Relaxed structures: Y2Hf2O7

A uniaxial stress strained Y2Hf2O7 along [001]. Positive strain is tensile. Indices refer to the conventional cell of the ordered crystal (Fd-3m). The atoms and the rest of the lattice relaxed, so that the only stress is the imposed one.

Y2Hf2O7 (Fd-3m), relaxed in r2SCAN (VASP):
{"group": "Fd-3m", "origin": 2, "cell": {"a": 10.435}, "sites": [["Hf", "16d", 0, 0, 0.5], ["O", "8a", 0.125, 0.125, 0.125], ["O", "48f", 0.0875, 0.375, 0.875], ["Y", "16c", 0, 0, 0]]}

Y2Hf2O7 (Fd-3m), relaxed in PBE (GPAW):
{"group": "Fd-3m", "origin": 2, "cell": {"a": 10.521}, "sites": [["Hf", "16d", 0, 0, 0.5], ["O", "8a", 0.125, 0.125, 0.125], ["O", "48f", 0.089, 0.375, 0.875], ["Y", "16c", 0, 0, 0]]}

Y2Hf2O7 (Fd-3m), -2% uniaxial strain along [001], relaxed in r2SCAN (VASP):
{"group": "I4_1/amd", "origin": 2, "cell": {"a": 7.416, "c": 10.229}, "sites": [["Hf", "8d", 0, 0, 0.5], ["O", "4a", 0, 0.25, 0.875], ["O", "8e", 0, 0.25, 0.163], ["O", "16g", 0.2133, 0.0367, 0.375], ["Y", "8c", 0, 0, 0]]}

Y2Hf2O7 (Fd-3m), -2% uniaxial strain along [001], relaxed in PBE (GPAW):
{"group": "I4_1/amd", "origin": 2, "cell": {"a": 7.477, "c": 10.31}, "sites": [["Hf", "8c", 0, 0, 0], ["O", "4b", 0, 0.25, 0.375], ["O", "8e", 0, 0.25, 0.0885], ["O", "16g", 0.2149, 0.0351, 0.875], ["Y", "8d", 0, 0, 0.5]]}

Y2Hf2O7 (Fd-3m), -1% uniaxial strain along [001], relaxed in r2SCAN (VASP):
{"group": "I4_1/amd", "origin": 2, "cell": {"a": 7.397, "c": 10.333}, "sites": [["Hf", "8d", 0, 0, 0.5], ["O", "4a", 0, 0.25, 0.875], ["O", "8e", 0, 0.25, 0.1627], ["O", "16g", 0.2129, 0.0371, 0.375], ["Y", "8c", 0, 0, 0]]}

Y2Hf2O7 (Fd-3m), -1% uniaxial strain along [001], relaxed in PBE (GPAW):
{"group": "I4_1/amd", "origin": 2, "cell": {"a": 7.458, "c": 10.416}, "sites": [["Hf", "8c", 0, 0, 0], ["O", "4b", 0, 0.25, 0.375], ["O", "8e", 0, 0.25, 0.0888], ["O", "16g", 0.2145, 0.0355, 0.875], ["Y", "8d", 0, 0, 0.5]]}

Y2Hf2O7 (Fd-3m), +1% uniaxial strain along [001], relaxed in r2SCAN (VASP):
{"group": "I4_1/amd", "origin": 2, "cell": {"a": 7.36, "c": 10.542}, "sites": [["Hf", "8d", 0, 0, 0.5], ["O", "4a", 0, 0.25, 0.875], ["O", "8e", 0, 0.25, 0.1624], ["O", "16g", 0.2121, 0.0379, 0.375], ["Y", "8c", 0, 0, 0]]}

Y2Hf2O7 (Fd-3m), +1% uniaxial strain along [001], relaxed in PBE (GPAW):
{"group": "I4_1/amd", "origin": 2, "cell": {"a": 7.422, "c": 10.626}, "sites": [["Hf", "8c", 0, 0, 0], ["O", "4b", 0, 0.25, 0.375], ["O", "8e", 0, 0.25, 0.0892], ["O", "16g", 0.2136, 0.0364, 0.875], ["Y", "8d", 0, 0, 0.5]]}

Y2Hf2O7 (Fd-3m), +2% uniaxial strain along [001], relaxed in r2SCAN (VASP):
{"group": "I4_1/amd", "origin": 2, "cell": {"a": 7.343, "c": 10.646}, "sites": [["Hf", "8c", 0, 0, 0], ["O", "4b", 0, 0.25, 0.375], ["O", "8e", 0, 0.25, 0.0877], ["O", "16g", 0.2117, 0.0383, 0.875], ["Y", "8d", 0, 0, 0.5]]}

Y2Hf2O7 (Fd-3m), +2% uniaxial strain along [001], relaxed in PBE (GPAW):
{"group": "I4_1/amd", "origin": 2, "cell": {"a": 7.405, "c": 10.731}, "sites": [["Hf", "8c", 0, 0, 0], ["O", "4b", 0, 0.25, 0.375], ["O", "8e", 0, 0.25, 0.0892], ["O", "16g", 0.2131, 0.0369, 0.875], ["Y", "8d", 0, 0, 0.5]]}

Y2Hf2O7 (Fd-3m), +2% uniaxial strain along [001], other dimensions held, relaxed in r2SCAN (VASP):
{"group": "I4_1/amd", "origin": 2, "cell": {"a": 7.38, "c": 10.646}, "sites": [["Hf", "8c", 0, 0, 0], ["O", "4b", 0, 0.25, 0.375], ["O", "8e", 0, 0.25, 0.0871], ["O", "16g", 0.2113, 0.0387, 0.875], ["Y", "8d", 0, 0, 0.5]]}

Y2Hf2O7 (Fd-3m), +2% uniaxial strain along [001], other dimensions held, relaxed in PBE (GPAW):
{"group": "I4_1/amd", "origin": 2, "cell": {"a": 7.439, "c": 10.731}, "sites": [["Hf", "8c", 0, 0, 0], ["O", "4b", 0, 0.25, 0.375], ["O", "8e", 0, 0.25, 0.0887], ["O", "16g", 0.2128, 0.0372, 0.875], ["Y", "8d", 0, 0, 0.5]]}
